Relaxed structures: BaV2PdO8

In BaV2PdO8, every Ba atom was replaced by Ca or Sr. Each began in the structure of BaV2PdO8, and the atoms and the lattice relaxed within its symmetry.

BaV2PdO8 (P-3), relaxed in r2SCAN+D3(BJ)-ATM:
{"group": "P-3", "cell": {"a": 5.111, "c": 7.391}, "sites": [["Ba", "1a", 0, 0, 0], ["O", "2d", "1/3", "2/3", 0.0545], ["O", "6g", 0.0313, 0.3174, 0.3364], ["Pd", "1b", 0, 0, 0.5], ["V", "2d", "1/3", "2/3", 0.2783]]}

CaV2PdO8 (P-3), relaxed in PBEsol:
{"group": "P-3", "cell": {"a": 5.394, "c": 6.407}, "sites": [["Ca", "1a", 0, 0, 0], ["O", "2d", "1/3", "2/3", 0.9844], ["O", "6g", 0.0935, 0.3125, 0.304], ["Pd", "1b", 0, 0, 0.5], ["V", "2d", "1/3", "2/3", 0.2378]]}

CaV2PdO8 (P-3), relaxed in r2SCAN+D3(BJ)-ATM:
{"group": "P-3", "cell": {"a": 5.205, "c": 6.604}, "sites": [["Ca", "1a", 0, 0, 0], ["O", "2d", "1/3", "2/3", 0.0012], ["O", "6g", 0.051, 0.312, 0.3105], ["Pd", "1b", 0, 0, 0.5], ["V", "2d", "1/3", "2/3", 0.2475]]}

SrV2PdO8 (P-3), relaxed in PBEsol:
{"group": "P-3", "cell": {"a": 5.141, "c": 6.973}, "sites": [["O", "2d", "1/3", "2/3", 0.0253], ["O", "6g", 0.0408, 0.3135, 0.3228], ["Pd", "1b", 0, 0, 0.5], ["Sr", "1a", 0, 0, 0], ["V", "2d", "1/3", "2/3", 0.2614]]}

SrV2PdO8 (P-3), relaxed in r2SCAN+D3(BJ)-ATM:
{"group": "P-3", "cell": {"a": 5.088, "c": 7.03}, "sites": [["O", "2d", "1/3", "2/3", 0.0302], ["O", "6g", 0.0303, 0.3143, 0.3248], ["Pd", "1b", 0, 0, 0.5], ["Sr", "1a", 0, 0, 0], ["V", "2d", "1/3", "2/3", 0.2641]]}

CaV2PdO8 (P-3), held on the lattice of BaV2PdO8, relaxed in r2SCAN:
{"group": "P-3", "cell": {"a": 5.148, "c": 7.415}, "sites": [["Ca", "1a", 0, 0, 0], ["O", "2d", "1/3", "2/3", 0.0408], ["O", "6g", 0.0473, 0.313, 0.3261], ["Pd", "1b", 0, 0, 0.5], ["V", "2d", "1/3", "2/3", 0.2641]]}

CaV2PdO8 (P-3), held on the lattice of BaV2PdO8, relaxed in PBEsol:
{"group": "P-3", "cell": {"a": 5.146, "c": 7.328}, "sites": [["Ca", "1a", 0, 0, 0], ["O", "2d", "1/3", "2/3", 0.0351], ["O", "6g", 0.0503, 0.3112, 0.3235], ["Pd", "1b", 0, 0, 0.5], ["V", "2d", "1/3", "2/3", 0.2611]]}

CaV2PdO8 (P-3), held on the lattice of BaV2PdO8, relaxed in r2SCAN+D3(BJ)-ATM:
{"group": "P-3", "cell": {"a": 5.112, "c": 7.391}, "sites": [["Ca", "1a", 0, 0, 0], ["O", "2d", "1/3", "2/3", 0.0397], ["O", "6g", 0.0417, 0.3126, 0.3258], ["Pd", "1b", 0, 0, 0.5], ["V", "2d", "1/3", "2/3", 0.2637]]}
